Monoclinic AlInSi2O7 from first principles

AlInSi2O7 was built from In2Si2O7 (C2/m) by replacing 50% of the In by Al in an ordered pattern.

Structure relaxed by HSE06 in our DFT code. Relaxed separately: r2SCAN (our DFT code), the machine-learned potential SevenNet-l3i5 and r2SCAN+D4 (VASP).

Computing times, on virtual CPUs of a shared AMD EPYC server
Method | k-points | One run
HSE06 (our DFT code) | 5×5×5 | 77 s on 2 CPUs
r2SCAN (our DFT code) | 5×5×5 | 45 s on 1 CPU
r2SCAN+D4 (VASP) | 5×5×5 | not given
TASK (VASP) | 5×5×5 | not given
DD-RSH-CAM (VASP) | 3×3×3 | not given
HSE06+BSE (VASP) | 6×6×7 | not given
SevenNet-l3i5 | n/a | under 1 s on 1 CPU
One run is the wall time to compute the 11-atom cell from scratch, at fixed geometry with those k-points, plus any analysis of its bands, orbitals and charges, which differs between methods. One run of DD-RSH-CAM (VASP) leaves out the run for its permittivity. The time of a method with +BSE in its name includes its semilocal bands and screening, but not the run whose gap it borrows.

{"space_group": "C2 (No. 5)", "abc_angstrom": [6.382, 8.188, 4.604], "angles": [90, 102.83, 90], "sites": [["O", "2b", 0, 0.9388, 0.5], ["O", "4c", 0.1073, 0.5027, 0.2732], ["O", "4c", 0.1915, 0.1684, 0.2277], ["O", "4c", 0.2633, 0.848, 0.1941], ["Si", "4c", 0.2806, 0.4983, 0.5909], ["Al", "2a", 0, 0.321, 0], ["In", "2a", 0, 0.7055, 0]]}

Al has 6 O at 1.89 to 1.97 Å; In has 6 O at 2.08 to 2.45 Å; Si has 4 O at 1.61 to 1.64 Å.

Band gap (eV): HSE06 gives 5.52, r2SCAN gives 4.28, r2SCAN+D4 gives 4.30
Formation energy (eV/atom): HSE06 gives −2.650, r2SCAN gives −2.801, SevenNet-l3i5 gives −2.535, r2SCAN+D4 gives −2.887
Volume per atom (Å³): HSE06 gives 10.66, r2SCAN gives 10.66, SevenNet-l3i5 gives 11.01, r2SCAN+D4 gives 10.60
Bulk modulus (GPa): SevenNet-l3i5 gives 165
Harmonic-mean electron mass (m_e): r2SCAN gives 0.453, r2SCAN+D4 gives 0.455
Shear modulus (GPa): SevenNet-l3i5 gives 64

In HSE06 the gap is direct. The hybrid DD-RSH-CAM in the program VASP disagrees on the band gap, giving 7.72 eV. Excitons were added by the Bethe-Salpeter equation (HSE06+BSE, in VASP), on PBEsol bands moved rigidly to the gap of HSE06. In tests, such excitons' binding energies lay up to 35% above those of published calculations. The ions are held still. In a polar crystal their screening weakens the real binding, at times severalfold if it is well under 1 eV. The equation's k-mesh and limited bands can put its refractive index 5% off, or 10% near the absorption edge. HSE06's gap is often 1 to 3 eV too narrow in a wide-gap crystal, and about 1 eV in a thin film, which puts the excitons too low by as much, and an index up to 15% too high. In HSE06+BSE, the lowest direct exciton's binding energy is 0.56 eV, the lowest bright exciton's energy is 4.98 eV and the mean refractive index at 589 nm is 1.82. The binding energy counts from the smallest direct gap, and that exciton is bright.

At 0 K, HSE06 finds no imaginary vibration at the zone centre.